Relaxed structures: Ta3NbV2C6

One point defect at a time was put into Ta3NbV2C6: C vacancy (site 1 of 6); C vacancy (site 4 of 6); C vacancy (site 6 of 6). The perfect cell has 48 atoms. Its lattice was held, and the atoms relaxed.

Ta3NbV2C6 (P3m1), relaxed in r2SCAN+D3(BJ):
{"group": "P3m1", "cell": {"a": 3.091, "c": 14.999}, "sites": [["C", "1a", 0, 0, 0.2541], ["C", "1a", 0, 0, 0.7514], ["C", "1b", "1/3", "2/3", 0.426], ["C", "1b", "1/3", "2/3", 0.9059], ["C", "1c", "2/3", "1/3", 0.0808], ["C", "1c", "2/3", "1/3", 0.5816], ["Nb", "1a", 0, 0, 0.9919], ["Ta", "1b", "1/3", "2/3", 0.1667], ["Ta", "1b", "1/3", "2/3", 0.6663], ["Ta", "1c", "2/3", "1/3", 0.3418], ["V", "1a", 0, 0, 0.5026], ["V", "1c", "2/3", "1/3", 0.831]]}

A neutral C vacancy (site 1 of 6) in Ta3NbV2C6 (P3m1), 48-atom cell, relaxed in r2SCAN:
{"group": "P3m1", "cell": {"a": 6.204, "c": 15.044}, "sites": [["C", "1a", 0, 0, 0.4171], ["C", "1b", "1/3", "2/3", 0.0897], ["C", "1b", "1/3", "2/3", 0.5747], ["C", "1c", "2/3", "1/3", 0.2484], ["C", "1c", "2/3", "1/3", 0.7492], ["C", "3d", 0.0003, 0.5002, 0.4188], ["C", "3d", 0.0004, 0.5002, 0.9192], ["C", "3d", 0.1669, 0.3338, 0.2483], ["C", "3d", 0.1673, 0.3347, 0.7462], ["C", "3d", 0.3329, 0.1664, 0.575], ["C", "3d", 0.3344, 0.1672, 0.0931], ["Nb", "1c", "2/3", "1/3", 0.0057], ["Nb", "3d", 0.1692, 0.3384, 0.0094], ["Ta", "1a", 0, 0, 0.6594], ["Ta", "1b", "1/3", "2/3", 0.3346], ["Ta", "1b", "1/3", "2/3", 0.835], ["Ta", "3d", 0.3318, 0.1659, 0.334], ["Ta", "3d", 0.3373, 0.1686, 0.8326], ["Ta", "3d", 0.5, 0, 0.6589], ["V", "1a", 0, 0, 0.1676], ["V", "1c", "2/3", "1/3", 0.4966], ["V", "3d", 0.1595, 0.3191, 0.4968], ["V", "3d", 0.506, 0.0119, 0.1685]]}

A neutral C vacancy (site 1 of 6) in Ta3NbV2C6 (P3m1), 48-atom cell, relaxed in PBEsol:
{"group": "P3m1", "cell": {"a": 6.167, "c": 14.951}, "sites": [["C", "1a", 0, 0, 0.2477], ["C", "1a", 0, 0, 0.7489], ["C", "1b", "1/3", "2/3", 0.4185], ["C", "1c", "2/3", "1/3", 0.0907], ["C", "1c", "2/3", "1/3", 0.574], ["C", "3d", 0.0006, 0.5003, 0.2475], ["C", "3d", 0.1663, 0.3327, 0.0934], ["C", "3d", 0.1666, 0.3333, 0.574], ["C", "3d", 0.3337, 0.1669, 0.9199], ["C", "3d", 0.3343, 0.1671, 0.419], ["C", "3d", 0.5002, 0.0004, 0.7465], ["Nb", "1a", 0, 0, 0.0059], ["Nb", "3d", 0.5028, 0.0056, 0.0097], ["Ta", "1b", "1/3", "2/3", 0.6586], ["Ta", "1c", "2/3", "1/3", 0.3325], ["Ta", "1c", "2/3", "1/3", 0.8352], ["Ta", "3d", 0.1646, 0.3292, 0.8325], ["Ta", "3d", 0.1667, 0.3334, 0.3342], ["Ta", "3d", 0.3338, 0.1669, 0.6594], ["V", "1a", 0, 0, 0.4973], ["V", "1b", "1/3", "2/3", 0.1684], ["V", "3d", 0.0038, 0.5019, 0.4963], ["V", "3d", 0.3224, 0.1612, 0.1685]]}

A neutral C vacancy (site 1 of 6) in Ta3NbV2C6 (P3m1), 48-atom cell, relaxed in r2SCAN+D3(BJ):
{"group": "P3m1", "cell": {"a": 6.183, "c": 14.999}, "sites": [["C", "1a", 0, 0, 0.4172], ["C", "1b", "1/3", "2/3", 0.0898], ["C", "1b", "1/3", "2/3", 0.5744], ["C", "1c", "2/3", "1/3", 0.2482], ["C", "1c", "2/3", "1/3", 0.7492], ["C", "3d", 0.0004, 0.5002, 0.4189], ["C", "3d", 0.0004, 0.5002, 0.9194], ["C", "3d", 0.1669, 0.3338, 0.2481], ["C", "3d", 0.1673, 0.3346, 0.7462], ["C", "3d", 0.333, 0.1665, 0.5748], ["C", "3d", 0.3343, 0.1672, 0.0933], ["Nb", "1c", "2/3", "1/3", 0.0059], ["Nb", "3d", 0.169, 0.3379, 0.0093], ["Ta", "1a", 0, 0, 0.6593], ["Ta", "1b", "1/3", "2/3", 0.3344], ["Ta", "1b", "1/3", "2/3", 0.8349], ["Ta", "3d", 0.3319, 0.1659, 0.334], ["Ta", "3d", 0.3367, 0.1684, 0.8327], ["Ta", "3d", 0.5, 0, 0.6589], ["V", "1a", 0, 0, 0.1677], ["V", "1c", "2/3", "1/3", 0.4966], ["V", "3d", 0.16, 0.32, 0.4968], ["V", "3d", 0.5057, 0.0113, 0.1685]]}

A neutral C vacancy (site 4 of 6) in Ta3NbV2C6 (P3m1), 48-atom cell, relaxed in r2SCAN:
{"group": "P3m1", "cell": {"a": 6.204, "c": 15.044}, "sites": [["C", "1a", 0, 0, 0.2517], ["C", "1a", 0, 0, 0.7451], ["C", "1b", "1/3", "2/3", 0.919], ["C", "1c", "2/3", "1/3", 0.0941], ["C", "1c", "2/3", "1/3", 0.5737], ["C", "3d", 0.0015, 0.5007, 0.7458], ["C", "3d", 0.1674, 0.3347, 0.094], ["C", "3d", 0.1682, 0.3365, 0.5719], ["C", "3d", 0.332, 0.166, 0.9186], ["C", "3d", 0.3336, 0.1668, 0.4184], ["C", "3d", 0.5003, 0.0006, 0.2494], ["Nb", "1a", 0, 0, 0.0091], ["Nb", "3d", 0.5013, 0.0025, 0.006], ["Ta", "1b", "1/3", "2/3", 0.6538], ["Ta", "1c", "2/3", "1/3", 0.3365], ["Ta", "1c", "2/3", "1/3", 0.8337], ["Ta", "3d", 0.1643, 0.3286, 0.3315], ["Ta", "3d", 0.1664, 0.3329, 0.8339], ["Ta", "3d", 0.3316, 0.1658, 0.6583], ["V", "1a", 0, 0, 0.4967], ["V", "1b", "1/3", "2/3", 0.1679], ["V", "3d", 0.3472, 0.1736, 0.1714], ["V", "3d", 0.5109, 0.0219, 0.5008]]}

A neutral C vacancy (site 4 of 6) in Ta3NbV2C6 (P3m1), 48-atom cell, relaxed in PBEsol:
{"group": "P3m1", "cell": {"a": 6.167, "c": 14.951}, "sites": [["C", "1a", 0, 0, 0.9197], ["C", "1b", "1/3", "2/3", 0.0944], ["C", "1b", "1/3", "2/3", 0.5732], ["C", "1c", "2/3", "1/3", 0.2506], ["C", "1c", "2/3", "1/3", 0.7453], ["C", "3d", 0.0004, 0.5002, 0.4187], ["C", "3d", 0.1659, 0.3318, 0.7457], ["C", "3d", 0.1668, 0.3336, 0.2487], ["C", "3d", 0.3305, 0.1652, 0.571], ["C", "3d", 0.3325, 0.1662, 0.0946], ["C", "3d", 0.5005, 0.0009, 0.9194], ["Nb", "1c", "2/3", "1/3", 0.0084], ["Nb", "3d", 0.1674, 0.3348, 0.0065], ["Ta", "1a", 0, 0, 0.6541], ["Ta", "1b", "1/3", "2/3", 0.3356], ["Ta", "1b", "1/3", "2/3", 0.8339], ["Ta", "3d", 0.3335, 0.1667, 0.8341], ["Ta", "3d", 0.3382, 0.1691, 0.3316], ["Ta", "3d", 0.5008, 0.0016, 0.6581], ["V", "1a", 0, 0, 0.1696], ["V", "1c", "2/3", "1/3", 0.4964], ["V", "3d", 0.0109, 0.5055, 0.1712], ["V", "3d", 0.1772, 0.3545, 0.5004]]}

A neutral C vacancy (site 4 of 6) in Ta3NbV2C6 (P3m1), 48-atom cell, relaxed in r2SCAN+D3(BJ):
{"group": "P3m1", "cell": {"a": 6.183, "c": 14.999}, "sites": [["C", "1a", 0, 0, 0.9191], ["C", "1b", "1/3", "2/3", 0.0943], ["C", "1b", "1/3", "2/3", 0.5733], ["C", "1c", "2/3", "1/3", 0.2516], ["C", "1c", "2/3", "1/3", 0.7451], ["C", "3d", 0.0002, 0.5001, 0.4185], ["C", "3d", 0.1659, 0.3319, 0.7457], ["C", "3d", 0.1669, 0.3338, 0.2492], ["C", "3d", 0.3302, 0.1651, 0.5716], ["C", "3d", 0.3321, 0.1661, 0.0943], ["C", "3d", 0.5006, 0.0013, 0.9188], ["Nb", "1c", "2/3", "1/3", 0.009], ["Nb", "3d", 0.1678, 0.3357, 0.0062], ["Ta", "1a", 0, 0, 0.6539], ["Ta", "1b", "1/3", "2/3", 0.3364], ["Ta", "1b", "1/3", "2/3", 0.8337], ["Ta", "3d", 0.3338, 0.1669, 0.8339], ["Ta", "3d", 0.3375, 0.1688, 0.3318], ["Ta", "3d", 0.5009, 0.0017, 0.6581], ["V", "1a", 0, 0, 0.1683], ["V", "1c", "2/3", "1/3", 0.4966], ["V", "3d", 0.0132, 0.5066, 0.1714], ["V", "3d", 0.1771, 0.3543, 0.5005]]}

A neutral C vacancy (site 6 of 6) in Ta3NbV2C6 (P3m1), 48-atom cell, relaxed in r2SCAN:
{"group": "P3m1", "cell": {"a": 6.204, "c": 15.044}, "sites": [["C", "1a", 0, 0, 0.5756], ["C", "1b", "1/3", "2/3", 0.2482], ["C", "1b", "1/3", "2/3", 0.7466], ["C", "1c", "2/3", "1/3", 0.4185], ["C", "1c", "2/3", "1/3", 0.9215], ["C", "3d", 0.0005, 0.5003, 0.5735], ["C", "3d", 0.0016, 0.5008, 0.0936], ["C", "3d", 0.1652, 0.3304, 0.4177], ["C", "3d", 0.1667, 0.3333, 0.9191], ["C", "3d", 0.3318, 0.1659, 0.2464], ["C", "3d", 0.3342, 0.1671, 0.7467], ["Nb", "1b", "1/3", "2/3", 0.0094], ["Nb", "3d", 0.3404, 0.1702, 0.0045], ["Ta", "1a", 0, 0, 0.327], ["Ta", "1a", 0, 0, 0.8342], ["Ta", "1c", "2/3", "1/3", 0.6559], ["Ta", "3d", 0.0002, 0.5001, 0.8346], ["Ta", "3d", 0.1649, 0.3297, 0.6583], ["Ta", "3d", 0.5002, 0.0003, 0.3342], ["V", "1b", "1/3", "2/3", 0.5014], ["V", "1c", "2/3", "1/3", 0.1678], ["V", "3d", 0.1794, 0.3587, 0.1732], ["V", "3d", 0.3149, 0.1574, 0.4982]]}

A neutral C vacancy (site 6 of 6) in Ta3NbV2C6 (P3m1), 48-atom cell, relaxed in PBEsol:
{"group": "P3m1", "cell": {"a": 6.167, "c": 14.951}, "sites": [["C", "1a", 0, 0, 0.5746], ["C", "1b", "1/3", "2/3", 0.2479], ["C", "1b", "1/3", "2/3", 0.7465], ["C", "1c", "2/3", "1/3", 0.4195], ["C", "1c", "2/3", "1/3", 0.9221], ["C", "3d", 0.0002, 0.5001, 0.5725], ["C", "3d", 0.0013, 0.5007, 0.0939], ["C", "3d", 0.1655, 0.331, 0.4182], ["C", "3d", 0.1666, 0.3332, 0.9199], ["C", "3d", 0.3318, 0.1659, 0.2458], ["C", "3d", 0.334, 0.167, 0.7466], ["Nb", "1b", "1/3", "2/3", 0.0094], ["Nb", "3d", 0.3405, 0.1703, 0.005], ["Ta", "1a", 0, 0, 0.328], ["Ta", "1a", 0, 0, 0.8343], ["Ta", "1c", "2/3", "1/3", 0.6565], ["Ta", "3d", 0.0002, 0.5001, 0.8346], ["Ta", "3d", 0.1652, 0.3303, 0.6581], ["Ta", "3d", 0.5002, 0.0005, 0.3338], ["V", "1b", "1/3", "2/3", 0.4999], ["V", "1c", "2/3", "1/3", 0.1681], ["V", "3d", 0.1786, 0.3571, 0.173], ["V", "3d", 0.3179, 0.159, 0.4981]]}

A neutral C vacancy (site 6 of 6) in Ta3NbV2C6 (P3m1), 48-atom cell, relaxed in r2SCAN+D3(BJ):
{"group": "P3m1", "cell": {"a": 6.183, "c": 14.999}, "sites": [["C", "1a", 0, 0, 0.5753], ["C", "1b", "1/3", "2/3", 0.2479], ["C", "1b", "1/3", "2/3", 0.7466], ["C", "1c", "2/3", "1/3", 0.4187], ["C", "1c", "2/3", "1/3", 0.9218], ["C", "3d", 0.0004, 0.5002, 0.5732], ["C", "3d", 0.0015, 0.5007, 0.0937], ["C", "3d", 0.1653, 0.3306, 0.4178], ["C", "3d", 0.1667, 0.3334, 0.9193], ["C", "3d", 0.3318, 0.1659, 0.2462], ["C", "3d", 0.3342, 0.1671, 0.7467], ["Nb", "1b", "1/3", "2/3", 0.0094], ["Nb", "3d", 0.3396, 0.1698, 0.0049], ["Ta", "1a", 0, 0, 0.3272], ["Ta", "1a", 0, 0, 0.8342], ["Ta", "1c", "2/3", "1/3", 0.656], ["Ta", "3d", 0.0002, 0.5001, 0.8347], ["Ta", "3d", 0.165, 0.3299, 0.6582], ["Ta", "3d", 0.5002, 0.0004, 0.334], ["V", "1b", "1/3", "2/3", 0.5009], ["V", "1c", "2/3", "1/3", 0.1679], ["V", "3d", 0.1789, 0.3577, 0.173], ["V", "3d", 0.3159, 0.158, 0.4981]]}
